Relaxed structures: TiSnS4

Biaxial strain was applied to a sheet of TiSnS4 in its plane. Positive strain is tensile. Only the atoms relaxed in the strained cells.

A sheet of TiSnS4, -3% biaxial strain in its plane, relaxed in PBE:
6
Lattice="3.4464 0 0 0 6.1165 0 0 0 15.8912" pbc="T T F"
S 1.723 5.019 6.448
S 0 2.14 6.489
Sn 0 0 7.946
Ti 1.723 3.058 7.946
S 1.723 1.097 9.443
S 0 3.976 9.402

A sheet of TiSnS4, -1.5% biaxial strain in its plane, relaxed in PBE:
6
Lattice="3.4997 0 0 0 6.2111 0 0 0 15.8912" pbc="T T F"
S 0 2.179 6.512
S 1.75 5.103 6.471
Sn 0 0 7.946
Ti 1.75 3.106 7.946
S 1.75 1.108 9.42
S 0 4.033 9.379

A sheet of TiSnS4, +1.5% biaxial strain in its plane, relaxed in PBE:
6
Lattice="3.6063 0 0 0 6.4003 0 0 0 15.8912" pbc="T T F"
S 1.803 5.27 6.518
S 0 2.253 6.561
Sn 0 0 7.946
Ti 1.803 3.2 7.946
S 0 4.148 9.331
S 1.803 1.131 9.373

A sheet of TiSnS4, +3% biaxial strain in its plane, relaxed in PBE:
6
Lattice="3.6596 0 0 0 6.4949 0 0 0 15.8912" pbc="T T F"
S 1.83 5.349 6.541
S 0 2.287 6.587
Sn 0 0 7.946
Ti 1.83 3.247 7.946
S 1.83 1.146 9.35
S 0 4.208 9.304
